Computed properties of AuAgBr2 (R3m)

AuAgBr2 was built from AuCuI2 (R3m; itself made from CuI by substitution) by replacing Cu by Ag, then replacing I by Br.

Structure relaxed by PBEsol in the program VASP. Relaxed separately: the machine-learned potential MACE-MPA-0.

Computing times, on virtual CPUs of a shared server
Method | k-points | One run
PBEsol (VASP) | 7×7×7 | 39 s on 1 CPU
MACE-MPA-0 | n/a | under 1 s on 1 CPU
One run is the wall time to compute the 4-atom cell from scratch, at fixed geometry with those k-points, plus any analysis of its bands, orbitals and charges, which differs between methods.

A machine-learned potential finds that this structure, once disturbed, distorts and gains at least 99 meV per atom. The formation energy's elemental references include the Br2 molecule.

Property | Method and value
Formation energy (eV/atom) | PBEsol gives −0.131, MACE-MPA-0 gives −0.247
Volume per atom (Å³) | PBEsol gives 28.41, MACE-MPA-0 gives 31.24
Highest TO phonon at Γ (cm⁻¹) | PBEsol gives 132, MACE-MPA-0 gives 117

It has no band gap in PBEsol.

At 0 K, PBEsol finds a vibration that is very soft or unstable.

The crystal is trigonal, R3m (No. 160, hexagonal axes), with a = 4.396 Å, c = 20.373 Å. Its sites are Ag 3a (0, 0, 0.1271); Br 3a (0, 0, 0.9927), 3a (0, 0, 0.4958); Au 3a (0, 0, 0.6344). Ag has 4 Br at 2.64 to 2.74 Å; Au has 4 Br at 2.59 to 2.82 Å.